Relaxed structures: La4Ga2Al

In La4Ga2Al, one Ga atom in 8 was replaced by Cu, Sn or Tl. All runs used one cell of 28 atoms, in which the atoms and the lattice relaxed.

La4Ga2Al (R-3m), relaxed in PBEsol:
{"group": "R-3m", "cell": {"a": 5.181, "c": 25.198}, "sites": [["Al", "3a", 0, 0, 0], ["Ga", "6c", 0, 0, 0.2533], ["La", "6c", 0, 0, 0.1307], ["La", "6c", 0, 0, 0.3818]]}

La4Ga2Al (R-3m), relaxed in r2SCAN+rVV10:
{"group": "R-3m", "cell": {"a": 5.25, "c": 25.589}, "sites": [["Al", "3a", 0, 0, 0], ["Ga", "6c", 0, 0, 0.2514], ["La", "6c", 0, 0, 0.1296], ["La", "6c", 0, 0, 0.3809]]}

La4Ga2Al (R-3m), relaxed in HSE06:
{"group": "R-3m", "cell": {"a": 5.289, "c": 25.823}, "sites": [["Al", "3a", 0, 0, 0], ["Ga", "6c", 0, 0, 0.2509], ["La", "6c", 0, 0, 0.1287], ["La", "6c", 0, 0, 0.3801]]}

Cu substituting for Ga in La4Ga2Al (R-3m), 1 in 8, relaxed in r2SCAN:
{"group": "R3m", "cell": {"a": 10.536, "c": 25.595}, "sites": [["Al", "3a", 0, 0, 0.0061], ["Al", "9b", 0.0118, 0.5059, 0.9972], ["Cu", "3a", 0, 0, 0.2656], ["Ga", "3a", 0, 0, 0.7545], ["Ga", "9b", 0.0051, 0.5025, 0.2488], ["Ga", "9b", 0.0114, 0.5057, 0.747], ["La", "3a", 0, 0, 0.1356], ["La", "3a", 0, 0, 0.385], ["La", "3a", 0, 0, 0.6226], ["La", "3a", 0, 0, 0.8776], ["La", "9b", 0.0065, 0.5033, 0.3786], ["La", "9b", 0.168, 0.3361, 0.4599], ["La", "9b", 0.1682, 0.3364, 0.9501], ["La", "9b", 0.1685, 0.337, 0.2028]]}

Cu substituting for Ga in La4Ga2Al (R-3m), 1 in 8, relaxed in PBEsol:
{"group": "R3m", "cell": {"a": 10.347, "c": 25.033}, "sites": [["Al", "3a", 0, 0, 0.0048], ["Al", "9b", 0.0074, 0.5037, 0.9979], ["Cu", "3a", 0, 0, 0.264], ["Ga", "3a", 0, 0, 0.7517], ["Ga", "9b", 0.0042, 0.5021, 0.252], ["Ga", "9b", 0.0078, 0.5039, 0.7446], ["La", "3a", 0, 0, 0.1364], ["La", "3a", 0, 0, 0.3836], ["La", "3a", 0, 0, 0.6203], ["La", "3a", 0, 0, 0.8747], ["La", "9b", 0.0005, 0.5003, 0.8684], ["La", "9b", 0.0017, 0.5008, 0.1287], ["La", "9b", 0.0054, 0.5027, 0.3809], ["La", "9b", 0.1681, 0.3363, 0.9489]]}

Cu substituting for Ga in La4Ga2Al (R-3m), 1 in 8, relaxed in r2SCAN+rVV10:
{"group": "R3m", "cell": {"a": 10.47, "c": 25.426}, "sites": [["Al", "3a", 0, 0, 0.0067], ["Al", "9b", 0.0124, 0.5062, 0.9971], ["Cu", "3a", 0, 0, 0.2662], ["Ga", "3a", 0, 0, 0.7546], ["Ga", "9b", 0.0058, 0.5029, 0.2494], ["Ga", "9b", 0.0119, 0.506, 0.746], ["La", "3a", 0, 0, 0.137], ["La", "3a", 0, 0, 0.3856], ["La", "3a", 0, 0, 0.6221], ["La", "3a", 0, 0, 0.8775], ["La", "9b", 0.0075, 0.5038, 0.3792], ["La", "9b", 0.1675, 0.3349, 0.2021], ["La", "9b", 0.1676, 0.3352, 0.4604], ["La", "9b", 0.1677, 0.3355, 0.9493]]}

Cu substituting for Ga in La4Ga2Al (R-3m), 1 in 8, relaxed in HSE06:
{"group": "R3m", "cell": {"a": 10.564, "c": 25.701}, "sites": [["Al", "3a", 0, 0, 0.0027], ["Al", "9b", 0.0098, 0.5049, 0.9979], ["Cu", "3a", 0, 0, 0.2648], ["Ga", "3a", 0, 0, 0.7525], ["Ga", "9b", 0.0028, 0.5014, 0.25], ["Ga", "9b", 0.0068, 0.5034, 0.7473], ["La", "3a", 0, 0, 0.1314], ["La", "3a", 0, 0, 0.3844], ["La", "3a", 0, 0, 0.6229], ["La", "3a", 0, 0, 0.8754], ["La", "9b", 0.0031, 0.5015, 0.3785], ["La", "9b", 0.1686, 0.3371, 0.4607], ["La", "9b", 0.1697, 0.3394, 0.9506], ["La", "9b", 0.1718, 0.3436, 0.2036]]}

Sn substituting for Ga in La4Ga2Al (R-3m), 1 in 8, relaxed in r2SCAN:
{"group": "R3m", "cell": {"a": 10.624, "c": 25.895}, "sites": [["Al", "3a", 0, 0, 0.9983], ["Al", "9b", 0.1684, 0.3369, 0.3339], ["Ga", "3a", 0, 0, 0.7506], ["Ga", "9b", 0.0003, 0.5002, 0.2503], ["Ga", "9b", 0.1683, 0.3365, 0.0838], ["La", "3a", 0, 0, 0.121], ["La", "3a", 0, 0, 0.381], ["La", "3a", 0, 0, 0.6209], ["La", "3a", 0, 0, 0.8707], ["La", "9b", 0.0005, 0.5003, 0.3807], ["La", "9b", 0.0007, 0.5003, 0.1287], ["La", "9b", 0.007, 0.5035, 0.6218], ["La", "9b", 0.1728, 0.3456, 0.2045], ["Sn", "3a", 0, 0, 0.2466]]}

Sn substituting for Ga in La4Ga2Al (R-3m), 1 in 8, relaxed in PBEsol:
{"group": "R3m", "cell": {"a": 10.412, "c": 25.36}, "sites": [["Al", "3a", 0, 0, 0.9977], ["Al", "9b", 0.1683, 0.3365, 0.3341], ["Ga", "3a", 0, 0, 0.7462], ["Ga", "9b", 0.1668, 0.3336, 0.5867], ["Ga", "9b", 0.1688, 0.3376, 0.0813], ["La", "3a", 0, 0, 0.1226], ["La", "3a", 0, 0, 0.3821], ["La", "3a", 0, 0, 0.6196], ["La", "3a", 0, 0, 0.868], ["La", "9b", 0.0063, 0.5031, 0.6203], ["La", "9b", 0.1673, 0.3345, 0.7156], ["La", "9b", 0.1674, 0.3349, 0.4645], ["La", "9b", 0.1728, 0.3456, 0.2027], ["Sn", "3a", 0, 0, 0.2485]]}

Sn substituting for Ga in La4Ga2Al (R-3m), 1 in 8, relaxed in r2SCAN+rVV10:
{"group": "R3m", "cell": {"a": 10.558, "c": 25.736}, "sites": [["Al", "3a", 0, 0, 0.9979], ["Al", "9b", 0.1686, 0.3371, 0.334], ["Ga", "3a", 0, 0, 0.7493], ["Ga", "9b", 0.1667, 0.3335, 0.5845], ["Ga", "9b", 0.1685, 0.337, 0.0832], ["La", "3a", 0, 0, 0.1212], ["La", "3a", 0, 0, 0.3813], ["La", "3a", 0, 0, 0.6202], ["La", "3a", 0, 0, 0.8697], ["La", "9b", 0.0006, 0.5003, 0.1296], ["La", "9b", 0.0067, 0.5034, 0.6212], ["La", "9b", 0.1667, 0.3334, 0.7147], ["La", "9b", 0.1729, 0.3459, 0.2039], ["Sn", "3a", 0, 0, 0.2469]]}

Sn substituting for Ga in La4Ga2Al (R-3m), 1 in 8, relaxed in HSE06:
{"group": "R3m", "cell": {"a": 10.631, "c": 25.952}, "sites": [["Al", "3a", 0, 0, 0.999], ["Al", "9b", 0.1688, 0.3376, 0.3339], ["Ga", "3a", 0, 0, 0.7504], ["Ga", "9b", 0.002, 0.501, 0.2504], ["Ga", "9b", 0.1682, 0.3364, 0.0833], ["La", "3a", 0, 0, 0.1221], ["La", "3a", 0, 0, 0.3809], ["La", "3a", 0, 0, 0.6207], ["La", "3a", 0, 0, 0.8707], ["La", "9b", 0.0003, 0.5001, 0.1287], ["La", "9b", 0.0007, 0.5004, 0.3807], ["La", "9b", 0.0079, 0.5039, 0.6215], ["La", "9b", 0.1718, 0.3435, 0.2043], ["Sn", "3a", 0, 0, 0.248]]}

Tl substituting for Ga in La4Ga2Al (R-3m), 1 in 8, relaxed in r2SCAN:
{"group": "R3m", "cell": {"a": 10.622, "c": 25.862}, "sites": [["Al", "3a", 0, 0, 0.0016], ["Al", "9b", 0.0081, 0.504, 0.9985], ["Ga", "3a", 0, 0, 0.7517], ["Ga", "9b", 0.0021, 0.5011, 0.7497], ["Ga", "9b", 0.0036, 0.5018, 0.249], ["La", "3a", 0, 0, 0.1244], ["La", "3a", 0, 0, 0.3869], ["La", "3a", 0, 0, 0.6223], ["La", "3a", 0, 0, 0.8737], ["La", "9b", 0.0024, 0.5012, 0.1274], ["La", "9b", 0.0047, 0.5024, 0.379], ["La", "9b", 0.0138, 0.5069, 0.6213], ["La", "9b", 0.1751, 0.3501, 0.2031], ["Tl", "3a", 0, 0, 0.2554]]}

Tl substituting for Ga in La4Ga2Al (R-3m), 1 in 8, relaxed in PBEsol:
{"group": "R3m", "cell": {"a": 10.419, "c": 25.315}, "sites": [["Al", "3a", 0, 0, 0.0022], ["Al", "9b", 0.0081, 0.5041, 0.9987], ["Ga", "3a", 0, 0, 0.7503], ["Ga", "9b", 0.0021, 0.5011, 0.7463], ["Ga", "9b", 0.0045, 0.5023, 0.2518], ["La", "3a", 0, 0, 0.1274], ["La", "3a", 0, 0, 0.388], ["La", "3a", 0, 0, 0.622], ["La", "3a", 0, 0, 0.8723], ["La", "9b", 0.0008, 0.5004, 0.1295], ["La", "9b", 0.0048, 0.5024, 0.3806], ["La", "9b", 0.013, 0.5065, 0.6188], ["La", "9b", 0.1745, 0.3489, 0.2012], ["Tl", "3a", 0, 0, 0.257]]}

Tl substituting for Ga in La4Ga2Al (R-3m), 1 in 8, relaxed in r2SCAN+rVV10:
{"group": "R3m", "cell": {"a": 10.557, "c": 25.695}, "sites": [["Al", "3a", 0, 0, 0.002], ["Al", "9b", 0.0083, 0.5042, 0.9985], ["Ga", "3a", 0, 0, 0.7515], ["Ga", "9b", 0.0025, 0.5013, 0.7487], ["Ga", "9b", 0.0038, 0.5019, 0.2497], ["La", "3a", 0, 0, 0.1256], ["La", "3a", 0, 0, 0.3873], ["La", "3a", 0, 0, 0.622], ["La", "3a", 0, 0, 0.8733], ["La", "9b", 0.0026, 0.5013, 0.1282], ["La", "9b", 0.0051, 0.5026, 0.3796], ["La", "9b", 0.0136, 0.5068, 0.6203], ["La", "9b", 0.175, 0.3501, 0.2024], ["Tl", "3a", 0, 0, 0.2559]]}

Tl substituting for Ga in La4Ga2Al (R-3m), 1 in 8, relaxed in HSE06:
{"group": "R3m", "cell": {"a": 10.637, "c": 25.933}, "sites": [["Al", "3a", 0, 0, 0.0007], ["Al", "9b", 0.0064, 0.5032, 0.9987], ["Ga", "3a", 0, 0, 0.7502], ["Ga", "9b", 0.0001, 0.5001, 0.7499], ["Ga", "9b", 0.004, 0.502, 0.2494], ["La", "3a", 0, 0, 0.1235], ["La", "3a", 0, 0, 0.386], ["La", "3a", 0, 0, 0.6219], ["La", "3a", 0, 0, 0.8732], ["La", "9b", 0.0023, 0.5011, 0.1275], ["La", "9b", 0.0029, 0.5015, 0.379], ["La", "9b", 0.0129, 0.5064, 0.6216], ["La", "9b", 0.1744, 0.3489, 0.2035], ["Tl", "3a", 0, 0, 0.2555]]}
